Relaxed structures: Pd2Ni2AgIn5

Films of Pd2Ni2AgIn5 with (11-20) faces were cut to different thicknesses. Each has the bulk's composition, and bare surfaces. The in-plane lattice was held at the bulk's, and all atoms relaxed.

Pd2Ni2AgIn5 (P3m1), relaxed in PBEsol:
{"group": "P3m1", "cell": {"a": 4.41, "c": 10.8}, "sites": [["Ag", "1a", 0, 0, 0.6856], ["In", "1a", 0, 0, 0.1804], ["In", "1b", "1/3", "2/3", 0.5113], ["In", "1b", "1/3", "2/3", 0.9826], ["In", "1c", "2/3", "1/3", 0.3237], ["In", "1c", "2/3", "1/3", 0.8148], ["Ni", "1a", 0, 0, 0.4275], ["Ni", "1a", 0, 0, 0.9352], ["Pd", "1c", "2/3", "1/3", 0.0712], ["Pd", "1c", "2/3", "1/3", 0.5678]]}

Pd2Ni2AgIn5 (P3m1), relaxed in r2SCAN+rVV10:
{"group": "P3m1", "cell": {"a": 4.412, "c": 10.833}, "sites": [["Ag", "1a", 0, 0, 0.6858], ["In", "1a", 0, 0, 0.1802], ["In", "1b", "1/3", "2/3", 0.5096], ["In", "1b", "1/3", "2/3", 0.9824], ["In", "1c", "2/3", "1/3", 0.3242], ["In", "1c", "2/3", "1/3", 0.8157], ["Ni", "1a", 0, 0, 0.4262], ["Ni", "1a", 0, 0, 0.9351], ["Pd", "1c", "2/3", "1/3", 0.0722], ["Pd", "1c", "2/3", "1/3", 0.5686]]}

The (11-20) surface of Pd2Ni2AgIn5 (P3m1), 4.4 Å film, relaxed in r2SCAN:
20
Lattice="10.8797 0 0 0 7.6823 0 0 0 15.2055" pbc="T T F"
In 10.778 1.322 6.172
In 5.383 1.456 6.282
In 8.91 3.827 6.415
In 7.407 6.357 6.389
Ag 3.544 3.871 6.525
Pd 4.747 6.448 6.541
Pd 10.122 6.339 6.557
Ni 0.64 3.876 6.849
In 2.009 6.144 6.769
Ni 6.296 3.892 6.867
Ni 6.296 0.051 8.338
Ni 0.64 0.035 8.357
In 2.009 2.303 8.437
Pd 10.122 2.498 8.648
Ag 3.544 0.03 8.681
Pd 4.747 2.607 8.664
In 7.407 2.516 8.817
In 8.91 7.669 8.79
In 5.383 5.297 8.924
In 10.778 5.163 9.034

The (11-20) surface of Pd2Ni2AgIn5 (P3m1), 4.4 Å film, relaxed in PBEsol:
20
Lattice="10.8003 0 0 0 7.6383 0 0 0 15.2055" pbc="T T F"
In 10.704 1.304 6.172
In 5.311 1.45 6.286
In 8.844 3.801 6.422
In 7.363 6.331 6.402
Pd 4.722 6.397 6.536
Ag 3.517 3.85 6.555
Pd 10.063 6.291 6.569
Ni 0.645 3.855 6.841
In 2.004 6.114 6.764
Ni 6.228 3.89 6.863
Ni 6.228 0.071 8.343
Ni 0.645 0.036 8.364
In 2.004 2.295 8.441
Pd 10.063 2.472 8.637
Ag 3.517 0.031 8.651
Pd 4.722 2.578 8.669
In 7.363 2.511 8.803
In 8.844 7.62 8.783
In 5.311 5.269 8.92
In 10.704 5.124 9.033

The (11-20) surface of Pd2Ni2AgIn5 (P3m1), 4.4 Å film, relaxed in r2SCAN+rVV10:
20
Lattice="10.8333 0 0 0 7.6423 0 0 0 15.2055" pbc="T T F"
In 10.742 1.314 6.174
In 5.362 1.446 6.277
In 8.869 3.803 6.415
In 7.377 6.334 6.39
Ag 3.521 3.84 6.525
Pd 4.726 6.406 6.546
Pd 10.081 6.305 6.563
Ni 0.642 3.856 6.84
In 2.001 6.121 6.756
Ni 6.261 3.88 6.863
Ni 6.261 0.059 8.343
Ni 0.642 0.035 8.365
In 2.001 2.299 8.449
Pd 10.081 2.484 8.642
Ag 3.521 0.019 8.68
Pd 4.726 2.585 8.659
In 7.377 2.513 8.815
In 8.869 7.625 8.79
In 5.362 5.267 8.929
In 10.742 5.135 9.031

The (11-20) surface of Pd2Ni2AgIn5 (P3m1), 6.6 Å film, relaxed in r2SCAN:
30
Lattice="10.8797 0 0 0 7.6823 0 0 0 17.411" pbc="T T F"
In 0.158 1.286 6.348
In 5.374 1.395 6.383
In 8.956 3.809 6.364
In 7.353 6.376 6.444
Pd 4.7 6.465 6.504
Ag 3.482 3.867 6.558
In 1.97 6.244 6.605
Pd 10.086 6.415 6.55
Ni 0.692 3.803 6.673
Ni 6.307 3.857 6.707
Ni 0.723 0.008 8.706
Ag 3.419 0.04 8.706
In 8.895 0.014 8.706
Ni 6.208 0.058 8.706
In 1.977 2.512 8.706
Pd 10.079 2.473 8.706
Pd 4.679 2.565 8.706
In 7.382 2.558 8.706
In 0.01 5.106 8.706
In 5.347 5.187 8.706
Ni 0.692 3.803 10.738
Ni 6.307 3.857 10.704
In 1.97 6.244 10.806
Ag 3.482 3.867 10.853
Pd 10.086 6.415 10.861
Pd 4.7 6.465 10.907
In 5.374 1.395 11.028
In 8.956 3.809 11.047
In 7.353 6.376 10.967
In 0.158 1.286 11.063

The (11-20) surface of Pd2Ni2AgIn5 (P3m1), 6.6 Å film, relaxed in PBEsol:
30
Lattice="10.8003 0 0 0 7.6383 0 0 0 17.411" pbc="T T F"
In 0.159 1.276 6.354
In 5.31 1.386 6.39
In 8.887 3.785 6.379
In 7.306 6.345 6.454
Pd 4.67 6.42 6.503
Ag 3.459 3.846 6.581
In 1.966 6.208 6.629
Pd 10.023 6.374 6.556
Ni 0.698 3.784 6.68
Ni 6.24 3.844 6.715
Ni 0.721 0.006 8.706
Ag 3.406 0.037 8.706
In 8.826 0.01 8.706
Ni 6.15 0.067 8.706
In 1.976 2.494 8.706
In 7.336 2.548 8.706
Pd 10.022 2.451 8.706
Pd 4.658 2.55 8.706
In 10.793 5.071 8.706
In 5.283 5.166 8.706
Ni 0.698 3.784 10.731
Ni 6.24 3.844 10.696
Ag 3.459 3.846 10.83
In 1.966 6.208 10.782
Pd 4.67 6.42 10.908
Pd 10.023 6.374 10.855
In 5.31 1.386 11.021
In 8.887 3.785 11.032
In 7.306 6.345 10.957
In 0.159 1.276 11.057

The (11-20) surface of Pd2Ni2AgIn5 (P3m1), 6.6 Å film, relaxed in r2SCAN+rVV10:
30
Lattice="10.8333 0 0 0 7.6423 0 0 0 17.411" pbc="T T F"
In 0.161 1.28 6.351
In 5.348 1.386 6.386
In 8.915 3.783 6.371
In 7.325 6.35 6.453
Pd 4.679 6.422 6.503
Ag 3.464 3.84 6.567
In 1.963 6.22 6.614
Pd 10.045 6.378 6.553
Ni 0.695 3.788 6.674
Ni 6.273 3.843 6.708
Ni 0.721 0.01 8.706
Ag 3.41 0.032 8.706
In 8.857 0.011 8.706
Ni 6.179 0.061 8.706
In 1.969 2.499 8.706
Pd 4.66 2.547 8.706
In 7.351 2.55 8.706
Pd 10.039 2.459 8.706
In 0.008 5.079 8.706
In 5.319 5.161 8.706
Ni 0.695 3.788 10.737
Ni 6.273 3.843 10.703
Ag 3.464 3.84 10.844
In 1.963 6.22 10.797
Pd 4.679 6.422 10.908
Pd 10.045 6.378 10.858
In 5.348 1.386 11.025
In 8.915 3.783 11.04
In 7.325 6.35 10.958
In 0.161 1.28 11.06

The (11-20) surface of Pd2Ni2AgIn5 (P3m1), 8.8 Å film, relaxed in r2SCAN:
40
Lattice="10.8797 0 0 0 7.6823 0 0 0 19.6165" pbc="T T F"
In 0.176 1.31 6.308
In 5.366 1.391 6.34
In 8.963 3.827 6.354
In 7.389 6.355 6.43
Ag 3.475 3.87 6.53
Pd 4.743 6.452 6.521
In 1.999 6.257 6.574
Pd 10.144 6.394 6.576
Ni 0.688 3.837 6.665
Ni 6.288 3.886 6.703
Ni 6.22 0.016 8.64
Ni 0.71 7.677 8.624
In 8.898 0.008 8.652
In 1.963 2.527 8.675
Pd 4.659 2.548 8.656
Pd 10.042 2.535 8.694
In 7.346 2.579 8.707
Ag 3.408 7.681 8.707
In 0.118 5.095 8.792
In 5.322 5.14 8.756
In 0.118 1.253 10.824
In 5.322 1.299 10.86
Ag 3.408 3.839 10.91
In 1.963 6.368 10.942
In 7.346 6.42 10.91
Pd 10.042 6.377 10.923
Ni 0.71 3.835 10.992
In 8.898 3.849 10.964
Ni 6.22 3.857 10.976
Pd 4.659 6.389 10.96
Ni 6.288 0.044 12.914
In 1.999 2.415 13.042
Pd 10.144 2.553 13.04
Ni 0.688 7.679 12.952
Ag 3.475 0.029 13.086
Pd 4.743 2.611 13.095
In 7.389 2.514 13.187
In 0.176 5.151 13.308
In 5.366 5.232 13.276
In 8.963 7.668 13.262

The (11-20) surface of Pd2Ni2AgIn5 (P3m1), 8.8 Å film, relaxed in PBEsol:
40
Lattice="10.8003 0 0 0 7.6383 0 0 0 19.6165" pbc="T T F"
In 0.185 1.298 6.324
In 5.305 1.382 6.349
In 8.893 3.806 6.38
In 7.342 6.325 6.44
Pd 4.713 6.405 6.528
Ag 3.449 3.847 6.557
In 1.998 6.221 6.598
Pd 10.08 6.355 6.592
Ni 0.695 3.817 6.678
Ni 6.222 3.874 6.715
Ni 6.157 0.021 8.649
Ni 0.707 7.631 8.635
In 8.829 0.001 8.662
In 1.961 2.515 8.693
Pd 4.633 2.534 8.659
Pd 9.981 2.514 8.687
In 7.295 2.565 8.712
Ag 3.391 7.637 8.709
In 0.107 5.064 8.797
In 5.26 5.115 8.76
In 0.107 1.244 10.82
In 5.26 1.296 10.856
Ag 3.391 3.818 10.908
In 1.961 6.334 10.923
Pd 9.981 6.333 10.929
In 7.295 6.384 10.905
Ni 0.707 3.812 10.981
Ni 6.157 3.84 10.967
In 8.829 3.821 10.955
Pd 4.633 6.353 10.957
Ni 6.222 0.055 12.902
Ni 0.695 7.636 12.938
In 1.998 2.402 13.018
Pd 10.08 2.536 13.025
Ag 3.449 0.028 13.059
Pd 4.713 2.586 13.088
In 7.342 2.506 13.176
In 8.893 7.625 13.236
In 0.185 5.118 13.293
In 5.305 5.202 13.268

The (11-20) surface of Pd2Ni2AgIn5 (P3m1), 8.8 Å film, relaxed in r2SCAN+rVV10:
40
Lattice="10.8333 0 0 0 7.6423 0 0 0 19.6165" pbc="T T F"
In 0.182 1.303 6.316
In 5.347 1.384 6.346
In 8.921 3.801 6.369
In 7.359 6.33 6.441
Ag 3.456 3.845 6.544
Pd 4.721 6.414 6.529
In 1.992 6.233 6.585
Pd 10.1 6.359 6.587
Ni 0.691 3.822 6.671
Ni 6.256 3.87 6.709
Ni 6.188 0.017 8.649
Ni 0.709 7.639 8.631
In 8.86 0.005 8.661
In 1.955 2.513 8.683
Pd 4.639 2.53 8.658
Pd 10.002 2.521 8.693
In 7.314 2.567 8.714
Ag 3.396 7.635 8.716
In 0.118 5.07 8.794
In 5.294 5.113 8.759
In 0.118 1.249 10.822
In 5.294 1.292 10.858
Ag 3.396 3.814 10.901
In 1.955 6.334 10.933
Pd 10.002 6.342 10.923
In 7.314 6.388 10.903
Ni 0.709 3.818 10.985
Ni 6.188 3.838 10.968
In 8.86 3.826 10.956
Pd 4.639 6.351 10.959
Ni 0.691 0 12.946
Ni 6.256 0.049 12.907
In 1.992 2.412 13.032
Pd 10.1 2.538 13.03
Ag 3.456 0.024 13.072
Pd 4.721 2.592 13.088
In 7.359 2.509 13.175
In 8.921 7.622 13.248
In 0.182 5.124 13.3
In 5.347 5.205 13.271
